Hexagonal Sb2SC from first principles

This crystal was modelled from Nb2SC (P63/mmc) by replacing Nb by Sb.

How was it computed?
We optimised the atoms and lattice with plane-wave PBEsol in GPAW, keeping the symmetry. For comparison we relaxed it with the machine-learned potential MACE-MPA-0.

Computing times, on virtual CPUs of a shared server
Method | k-points | One run
PBEsol (GPAW) | 14×14×4 | 2.9 min on 2 CPUs
LAK (VASP) | 14×14×4 | not given
MACE-MPA-0 | n/a | under 1 s on 1 CPU
One run is the wall time to compute the 8-atom cell from scratch, at fixed geometry with those k-points, plus any analysis of its bands, orbitals and charges, which differs between methods.

A machine-learned potential finds that this structure, once disturbed, distorts and gains at least 250 meV per atom. The density of states is a broadened average over interpolated bands, and can be 20% or more from the value at the Fermi level itself. The formation energy's elemental references include diamond-cubic C and the S8 molecule.

Where are the atoms?
{"space_group": "P63/mmc (No. 194)", "abc_angstrom": [3.589, 3.589, 13.193], "angles": [90, 90, 120], "sites": [["C", "2a", 0, 0, 0], ["S", "2d", 0.6667, 0.3333, 0.25], ["Sb", "4f", 0.3333, 0.6667, 0.1022]]}

What does the calculation predict?
Property | PBEsol | MACE-MPA-0
Formation energy (eV/atom) | 0.685 | 0.743
Volume per atom (Å³) | 18.39 | 19.13
Bulk modulus (GPa) | n/a | 96
Density of states at E_F (states/eV per atom) | 0.26 | n/a

It has no band gap in PBEsol.

What is known of its stability?
At 0 K, MACE-MPA-0 finds it unstable, with imaginary vibration at the zone centre (down to 166i cm⁻¹). In PBEsol it is unstable against its elements.